Relaxed structures: GeSi2C2Sn

In GeSi2C2Sn, one C atom in 12 (site 4 of 4) was replaced by B or N. All runs used one cell of 36 atoms, in which the atoms and the lattice relaxed.

B substituting for C (site 4 of 4) in GeSi2C2Sn (P3m1), 1 in 12, relaxed in r2SCAN:
{"group": "P31m", "cell": {"a": 6.053, "c": 17.748}, "sites": [["B", "1a", 0, 0, 0.7789], ["C", "1a", 0, 0, 0.4684], ["C", "2b", "1/3", "2/3", 0.4669], ["C", "2b", "1/3", "2/3", 0.7758], ["C", "3c", 0, 0.3368, 0.6363], ["C", "3c", 0, 0.3396, 0.9471], ["Ge", "1a", 0, 0, 0.1092], ["Ge", "2b", "1/3", "2/3", 0.1111], ["Ge", "3c", 0, 0.332, 0.302], ["Si", "1a", 0, 0, 0.3638], ["Si", "1a", 0, 0, 0.6693], ["Si", "1a", 0, 0, 0.9732], ["Si", "2b", "1/3", "2/3", 0.3624], ["Si", "2b", "1/3", "2/3", 0.6708], ["Si", "2b", "1/3", "2/3", 0.9755], ["Si", "3c", 0, 0.3318, 0.1699], ["Sn", "3c", 0, 0.335, 0.5134], ["Sn", "3c", 0, 0.3362, 0.8188]]}

B substituting for C (site 4 of 4) in GeSi2C2Sn (P3m1), 1 in 12, relaxed in PBE:
{"group": "P31m", "cell": {"a": 6.092, "c": 17.887}, "sites": [["B", "1a", 0, 0, 0.7787], ["C", "1a", 0, 0, 0.469], ["C", "2b", "1/3", "2/3", 0.4674], ["C", "2b", "1/3", "2/3", 0.7755], ["C", "3c", 0, 0.3366, 0.6367], ["C", "3c", 0, 0.3396, 0.9467], ["Ge", "1a", 0, 0, 0.1085], ["Ge", "2b", "1/3", "2/3", 0.1106], ["Ge", "3c", 0, 0.3319, 0.3022], ["Si", "1a", 0, 0, 0.3645], ["Si", "1a", 0, 0, 0.6693], ["Si", "1a", 0, 0, 0.9723], ["Si", "2b", "1/3", "2/3", 0.363], ["Si", "2b", "1/3", "2/3", 0.6707], ["Si", "2b", "1/3", "2/3", 0.9749], ["Si", "3c", 0, 0.3316, 0.1699], ["Sn", "3c", 0, 0.335, 0.5138], ["Sn", "3c", 0, 0.3362, 0.8185]]}

N substituting for C (site 4 of 4) in GeSi2C2Sn (P3m1), 1 in 12, relaxed in r2SCAN:
{"group": "P31m", "cell": {"a": 6.072, "c": 17.577}, "sites": [["C", "1a", 0, 0, 0.4683], ["C", "2b", "1/3", "2/3", 0.469], ["C", "2b", "1/3", "2/3", 0.7754], ["C", "3c", 0, 0.6683, 0.946], ["C", "3c", 0, 0.6699, 0.6389], ["Ge", "1a", 0, 0, 0.1115], ["Ge", "2b", "1/3", "2/3", 0.1114], ["Ge", "3c", 0, 0.6664, 0.3028], ["N", "1a", 0, 0, 0.7714], ["Si", "1a", 0, 0, 0.3612], ["Si", "1a", 0, 0, 0.6682], ["Si", "1a", 0, 0, 0.9762], ["Si", "2b", "1/3", "2/3", 0.3617], ["Si", "2b", "1/3", "2/3", 0.6691], ["Si", "2b", "1/3", "2/3", 0.9765], ["Si", "3c", 0, 0.6666, 0.169], ["Sn", "3c", 0, 0.6654, 0.8198], ["Sn", "3c", 0, 0.6675, 0.5125]]}

N substituting for C (site 4 of 4) in GeSi2C2Sn (P3m1), 1 in 12, relaxed in PBE:
{"group": "P31m", "cell": {"a": 6.109, "c": 17.736}, "sites": [["C", "1a", 0, 0, 0.5312], ["C", "2b", "1/3", "2/3", 0.225], ["C", "2b", "1/3", "2/3", 0.5306], ["C", "3c", 0, 0.6681, 0.0542], ["C", "3c", 0, 0.6697, 0.3608], ["Ge", "1a", 0, 0, 0.8893], ["Ge", "2b", "1/3", "2/3", 0.8894], ["Ge", "3c", 0, 0.6664, 0.6972], ["N", "1a", 0, 0, 0.229], ["Si", "1a", 0, 0, 0.0249], ["Si", "1a", 0, 0, 0.3319], ["Si", "1a", 0, 0, 0.6377], ["Si", "2b", "1/3", "2/3", 0.0246], ["Si", "2b", "1/3", "2/3", 0.3309], ["Si", "2b", "1/3", "2/3", 0.6373], ["Si", "3c", 0, 0.6666, 0.8309], ["Sn", "3c", 0, 0.665, 0.1803], ["Sn", "3c", 0, 0.6674, 0.4868]]}
